Relaxed structures: ZrSnS2Se2

One point defect at a time was put into ZrSnS2Se2: S vacancy (next to 1 Sn and 2 Zr); Se vacancy (next to 2 Sn and 1 Zr); S-on-Se antisite (next to 2 Sn and 1 Zr). The perfect cell has 24 atoms. Its lattice was held, and the atoms relaxed.

ZrSnS2Se2 (Pm), relaxed in LDA (CP2K):
{"group": "Pm", "cell": {"a": 5.859, "b": 3.651, "c": 6.519, "beta": 91.64}, "sites": [["S", "1a", 0.2456, 0, 0.6602], ["S", "1b", 0.2587, 0.5, 0.1732], ["Se", "1a", 0.7368, 0, 0.3096], ["Se", "1b", 0.738, 0.5, 0.8476], ["Sn", "1b", 0.9765, 0.5, 0.5123], ["Zr", "1a", 0.0445, 0, 0.9972]]}

A neutral S vacancy (next to 1 Sn and 2 Zr) in ZrSnS2Se2 (Pm), 24-atom cell, relaxed in PBE+D3(BJ) (VASP):
23
Lattice="-5.8668 0 6.496 6.0195 0 6.6405 -5.9432 7.3932 -0.0722" pbc="T T T"
Se -1.563 1.848 0.854
S -4.43 3.663 2.019
S 1.506 0.073 2.188
Sn -0.18 1.848 3.039
Sn -5.836 5.539 3.246
Se -1.446 0.025 4.513
Se -1.446 3.671 4.513
S -4.279 1.848 5.289
S -4.357 5.627 5.464
Zr -5.553 0.061 6.449
Zr -5.553 3.636 6.449
Zr -5.968 7.114 6.684
Zr -0.025 3.976 6.756
Se -1.441 1.848 7.503
Se -7.465 5.352 7.611
Se -1.522 5.738 7.683
S 1.589 0.034 8.66
S -4.361 3.623 8.684
Sn 0.035 1.848 9.775
Sn -5.76 5.551 9.815
Se -7.337 7.383 11.017
Se -1.394 3.707 11.089
S -4.28 5.463 12.032

A neutral S vacancy (next to 1 Sn and 2 Zr) in ZrSnS2Se2 (Pm), 24-atom cell, relaxed in LDA (CP2K):
23
Lattice="-5.7674 0 6.4328 5.9492 0 6.6045 -5.8583 7.3015 -0.0859" pbc="T T T"
Se -1.543 1.825 0.862
S -4.36 3.626 1.993
S 1.488 0.07 2.167
Sn -0.173 1.825 3.01
Sn -5.764 5.473 3.202
Se -1.407 0.033 4.48
Se -1.407 3.618 4.48
S -4.197 1.825 5.239
S -4.278 5.553 5.404
Zr -5.461 0.061 6.388
Zr -5.461 3.59 6.388
Zr -5.855 7.029 6.619
Zr 0.004 3.923 6.705
Se -1.404 1.825 7.454
Se -7.342 5.287 7.54
Se -1.484 5.666 7.626
S 1.589 0.025 8.598
S -4.279 3.581 8.6
Sn 0.048 1.825 9.696
Sn -5.673 5.48 9.721
Se -7.202 7.294 10.918
Se -1.344 3.658 11.004
S -4.188 5.4 11.923

A neutral Se vacancy (next to 2 Sn and 1 Zr) in ZrSnS2Se2 (Pm), 24-atom cell, relaxed in PBE+D3(BJ) (VASP):
23
Lattice="-5.8668 0 6.496 6.0195 0 6.6405 -5.9432 7.3932 -0.0722" pbc="T T T"
Zr -5.622 7.365 0.259
Se -1.532 1.803 1.001
S -4.437 3.837 2.102
S 1.597 -0.001 2.369
Sn -6.074 5.533 3.222
Sn -0.088 1.896 3.3
Se -1.509 0.037 4.549
Se -1.668 3.605 4.615
S -4.541 1.731 5.325
S 1.588 1.87 5.428
S -4.324 5.486 5.366
Zr 0.211 3.694 6.507
Zr -5.53 7.357 6.506
Zr -5.667 3.713 6.553
Se -7.426 5.559 7.289
Se -1.428 1.776 7.642
Se -1.495 5.595 7.571
S 1.61 0.052 8.764
S -4.464 3.736 8.769
Sn 0.225 1.987 9.682
Sn -6.073 5.561 9.706
Se -1.451 3.587 11.067
S -4.428 5.602 11.967

A neutral Se vacancy (next to 2 Sn and 1 Zr) in ZrSnS2Se2 (Pm), 24-atom cell, relaxed in LDA (CP2K):
23
Lattice="-5.7674 0 6.4328 5.9492 0 6.6045 -5.8583 7.3015 -0.0859" pbc="T T T"
Zr -5.566 7.289 0.238
Se -1.533 1.786 1.009
S -4.373 3.773 2.073
S 1.568 0 2.334
Sn -5.995 5.471 3.18
Sn -0.102 1.857 3.277
Se -1.496 0.026 4.54
Se -1.597 3.625 4.547
S -4.467 1.719 5.269
S -4.256 5.417 5.324
S 1.582 1.866 5.402
Zr -5.444 7.279 6.427
Zr -5.59 3.656 6.472
Zr 0.232 3.656 6.494
Se -7.289 5.502 7.323
Se -1.467 5.526 7.522
Se -1.401 1.77 7.557
S -4.317 3.615 8.632
S 1.595 0.037 8.701
Sn 0.201 1.965 9.611
Sn -5.813 5.412 9.57
Se -1.433 3.575 11.002
S -4.34 5.552 11.848

A neutral S-on-Se antisite (next to 2 Sn and 1 Zr) in ZrSnS2Se2 (Pm), 24-atom cell, relaxed in PBE+D3(BJ) (VASP):
24
Lattice="-5.8668 0 6.496 6.0195 0 6.6405 -5.9432 7.3932 -0.0722" pbc="T T T"
Se -1.562 1.857 0.96
S 1.464 0 2.239
S -4.462 3.695 2.195
Sn -6.036 5.547 3.125
Sn -0.093 1.846 3.198
Se -1.51 0 4.508
Se -1.513 3.703 4.497
S -4.362 1.852 5.381
S 1.58 1.854 5.438
S -4.363 5.539 5.366
Zr -5.664 0 6.48
Zr -5.604 3.699 6.538
Zr 0.355 0 6.588
Zr 0.34 3.694 6.611
Se -1.485 5.536 7.528
Se -7.401 5.557 7.486
Se -1.458 1.836 7.558
S -4.385 3.698 8.763
S 1.559 0 8.851
Sn -5.963 5.563 9.733
Sn -0.02 1.83 9.805
S -1.295 0 11.052
Se -1.436 3.691 11.065
S -4.286 5.542 11.949

A neutral S-on-Se antisite (next to 2 Sn and 1 Zr) in ZrSnS2Se2 (Pm), 24-atom cell, relaxed in LDA (CP2K):
24
Lattice="-5.7674 0 6.4328 5.9492 0 6.6045 -5.8583 7.3015 -0.0859" pbc="T T T"
Se -1.544 1.832 0.96
S 1.447 0 2.214
S -4.395 3.651 2.152
Sn -5.958 5.477 3.074
Sn -0.099 1.824 3.16
Se -1.478 0 4.483
Se -1.483 3.659 4.472
S -4.267 1.83 5.341
S -4.268 5.47 5.326
S 1.591 1.832 5.411
Zr -5.561 0 6.412
Zr 0.366 0 6.53
Zr 0.346 3.646 6.549
Zr -5.512 3.655 6.463
Se -7.284 5.49 7.426
Se -1.425 1.811 7.512
Se -1.453 5.47 7.479
S -4.304 3.651 8.671
S 1.559 0 8.771
Sn -5.861 5.493 9.634
Sn -0.003 1.809 9.719
S -1.248 0 10.982
Se -1.392 3.642 10.991
S -4.176 5.472 11.859
